Relaxed structures: HfPtSi

Biaxial strain was applied to HfPtSi in the (001) plane. Positive strain is tensile. Indices refer to the conventional cell of the ordered crystal (F-43m). The atoms and the rest of the lattice relaxed, so that the only stress is the imposed one.

HfPtSi (F-43m), relaxed in AM05+SOC (VASP):
{"group": "F-43m", "cell": {"a": 6.023}, "sites": [["Hf", "4a", 0, 0, 0], ["Pt", "4c", 0.25, 0.25, 0.25], ["Si", "4b", 0, 0, 0.5]]}

HfPtSi (F-43m), relaxed in vdW-DF-C09 (SIESTA):
{"group": "F-43m", "cell": {"a": 6.059}, "sites": [["Hf", "4a", 0, 0, 0], ["Pt", "4d", 0.25, 0.25, 0.75], ["Si", "4b", 0, 0, 0.5]]}

HfPtSi (F-43m), -1.2% biaxial strain in the (001) plane, relaxed in PBEsol (Quantum ESPRESSO):
{"group": "I-4m2", "cell": {"a": 4.219, "c": 6.124}, "sites": [["Hf", "2a", 0, 0, 0], ["Pt", "2c", 0, 0.5, 0.25], ["Si", "2b", 0, 0, 0.5]]}

HfPtSi (F-43m), -1.2% biaxial strain in the (001) plane, relaxed in AM05+SOC (VASP):
{"group": "I-4m2", "cell": {"a": 4.208, "c": 6.107}, "sites": [["Hf", "2a", 0, 0, 0], ["Pt", "2c", 0, 0.5, 0.25], ["Si", "2b", 0, 0, 0.5]]}

HfPtSi (F-43m), -1.2% biaxial strain in the (001) plane, relaxed in vdW-DF-C09 (SIESTA):
{"group": "I-4m2", "cell": {"a": 4.233, "c": 6.146}, "sites": [["Hf", "2a", 0, 0, 0], ["Pt", "2c", 0, 0.5, 0.25], ["Si", "2b", 0, 0, 0.5]]}

HfPtSi (F-43m), +1.2% biaxial strain in the (001) plane, relaxed in PBEsol (Quantum ESPRESSO):
{"group": "I-4m2", "cell": {"a": 4.322, "c": 5.96}, "sites": [["Hf", "2a", 0, 0, 0], ["Pt", "2c", 0, 0.5, 0.25], ["Si", "2b", 0, 0, 0.5]]}

HfPtSi (F-43m), +1.2% biaxial strain in the (001) plane, relaxed in AM05+SOC (VASP):
{"group": "I-4m2", "cell": {"a": 4.31, "c": 5.944}, "sites": [["Hf", "2a", 0, 0, 0], ["Pt", "2c", 0, 0.5, 0.25], ["Si", "2b", 0, 0, 0.5]]}

HfPtSi (F-43m), +1.2% biaxial strain in the (001) plane, relaxed in vdW-DF-C09 (SIESTA):
{"group": "I-4m2", "cell": {"a": 4.336, "c": 5.976}, "sites": [["Hf", "2a", 0, 0, 0], ["Pt", "2c", 0, 0.5, 0.25], ["Si", "2b", 0, 0, 0.5]]}

HfPtSi (F-43m), +2.4% biaxial strain in the (001) plane, relaxed in PBEsol (Quantum ESPRESSO):
{"group": "I-4m2", "cell": {"a": 4.373, "c": 5.885}, "sites": [["Hf", "2a", 0, 0, 0], ["Pt", "2c", 0, 0.5, 0.25], ["Si", "2b", 0, 0, 0.5]]}

HfPtSi (F-43m), +2.4% biaxial strain in the (001) plane, relaxed in AM05+SOC (VASP):
{"group": "I-4m2", "cell": {"a": 4.361, "c": 5.871}, "sites": [["Hf", "2a", 0, 0, 0], ["Pt", "2c", 0, 0.5, 0.25], ["Si", "2b", 0, 0, 0.5]]}

HfPtSi (F-43m), +2.4% biaxial strain in the (001) plane, relaxed in vdW-DF-C09 (SIESTA):
{"group": "I-4m2", "cell": {"a": 4.387, "c": 5.898}, "sites": [["Hf", "2a", 0, 0, 0], ["Pt", "2d", 0, 0.5, 0.75], ["Si", "2b", 0, 0, 0.5]]}

HfPtSi (F-43m), +2.4% biaxial strain in the (001) plane, other dimensions held, relaxed in PBEsol (Quantum ESPRESSO):
{"group": "I-4m2", "cell": {"a": 4.373, "c": 6.039}, "sites": [["Hf", "2a", 0, 0, 0], ["Pt", "2c", 0, 0.5, 0.25], ["Si", "2b", 0, 0, 0.5]]}

HfPtSi (F-43m), +2.4% biaxial strain in the (001) plane, other dimensions held, relaxed in AM05+SOC (VASP):
{"group": "I-4m2", "cell": {"a": 4.361, "c": 6.023}, "sites": [["Hf", "2a", 0, 0, 0], ["Pt", "2c", 0, 0.5, 0.25], ["Si", "2b", 0, 0, 0.5]]}

HfPtSi (F-43m), +2.4% biaxial strain in the (001) plane, other dimensions held, relaxed in vdW-DF-C09 (SIESTA):
{"group": "I-4m2", "cell": {"a": 4.387, "c": 6.059}, "sites": [["Hf", "2a", 0, 0, 0], ["Pt", "2d", 0, 0.5, 0.75], ["Si", "2b", 0, 0, 0.5]]}
